Relaxed structures: GaAl3O6

One point defect at a time was put into GaAl3O6: O vacancy (site 1 of 2); O vacancy (site 2 of 2); H interstitial. The perfect cell has 40 atoms. Its lattice was held, and the atoms relaxed.

A neutral O vacancy (site 2 of 2) in GaAl3O6 (R3), 40-atom cell, relaxed in PBEsol (VASP):
39
Lattice="4.8323 -2.79 4.3737 -4.8323 -2.79 4.3737 0 -5.5799 -4.3737" pbc="T T T"
Al -0.001 -5.6 -2.436
O 0.743 -6.839 -1.11
O -1.454 -5.628 -1.067
O 0.657 -4.295 -1.064
Al -2.422 -6.962 -0.186
Al 2.389 -6.987 -0.226
Al 0.029 -2.752 -0.225
Al -0.005 -5.582 0.249
O 1.524 -2.804 1.027
O -0.74 -1.455 1.022
O -3.184 -8.259 1.08
O 1.651 -8.267 1.058
O -0.918 -6.981 1.077
O 3.914 -6.998 1.067
O -3.151 -5.66 1.072
O 1.676 -5.665 1.055
Al 0.005 -8.366 1.93
Al -2.384 -4.175 1.927
Al 2.416 -4.177 1.919
Ga -0.067 -2.882 2.417
Ga -2.416 -6.972 2.53
Ga 2.42 -6.972 2.509
O 0.775 -9.588 3.292
O -1.454 -8.436 3.287
O 0.673 -7.09 3.284
O -1.625 -5.399 3.28
O 3.209 -5.422 3.297
O 0.986 -4.263 3.278
O -3.851 -4.235 3.272
O -1.768 -2.885 3.321
O 3.084 -2.901 3.266
Al 0.012 -5.584 4.167
Al -0.008 -8.376 4.626
Al -2.402 -4.164 4.625
Al 2.414 -4.182 4.609
O -0.763 -6.873 5.432
O 1.517 -5.597 5.433
O -0.722 -4.269 5.434
Ga 0.006 -5.573 6.889

A neutral H interstitial in GaAl3O6 (R3), 40-atom cell, relaxed in PBEsol (VASP):
41
Lattice="4.8323 -2.79 4.3737 -4.8323 -2.79 4.3737 0 -5.5799 -4.3737" pbc="T T T"
Al 0.016 -5.668 -2.452
O 0.626 -4.301 -1.17
O 0.762 -6.842 -1.146
O -1.407 -5.768 -1.135
Al -2.448 -7.018 -0.252
Al 2.333 -6.979 -0.207
Al -0.01 -2.794 -0.237
Al -0.04 -5.603 0.212
O -3.182 -5.647 0.943
O -3.218 -8.289 0.998
O 1.602 -8.293 0.981
O -0.97 -7.024 1.011
O 4.034 -6.947 1.01
O 1.641 -5.653 0.962
O -0.806 -4.092 0.992
O 1.472 -2.82 1.004
O -0.757 -1.491 1.009
Al -0.046 -8.403 1.82
H 3.89 -6.375 1.837
Al -2.461 -4.197 1.861
Al 2.367 -4.216 1.861
Ga -2.432 -7.007 2.486
Ga -0.039 -2.821 2.478
Ga 2.252 -7.059 2.778
O 0.761 -9.586 3.194
O -1.505 -8.497 3.234
O 0.437 -7.06 3.199
O -1.697 -5.41 3.217
O 3.242 -5.338 3.199
O -3.892 -4.256 3.222
O 0.944 -4.279 3.211
O -1.788 -2.932 3.221
O 3.058 -2.869 3.274
Al -0.072 -5.552 4.129
Al -0.004 -8.318 4.464
Al -2.465 -4.202 4.554
Al 2.397 -4.181 4.562
O 1.469 -5.614 5.343
O -0.81 -6.882 5.383
O -0.787 -4.289 5.361
Ga -0.053 -5.6 6.853
